Relaxed structures: Fe2NF

In Fe2NF, every Fe atom was replaced by Cr, Mn or Co. Each began in the structure of Fe2NF, and the atoms and the lattice relaxed within its symmetry.

Mn2NF (R-3m), spin-polarized, not the ground state, unstable to distortion according to a learned potential, relaxed in PBEsol (VASP):
{"group": "R-3m", "cell": {"a": 2.832, "c": 17.51}, "sites": [["F", "3b", 0, 0, 0.5], ["Mn", "6c", 0, 0, 0.3915], ["N", "3a", 0, 0, 0]]}

Cr2NF (R-3m), held on the lattice of Fe2NF, relaxed in PBEsol (VASP) (doubtful):
{"group": "R-3m", "cell": {"a": 2.914, "c": 16.76}, "sites": [["Cr", "6c", 0, 0, 0.1119], ["F", "3a", 0, 0, 0], ["N", "3b", 0, 0, 0.5]]}
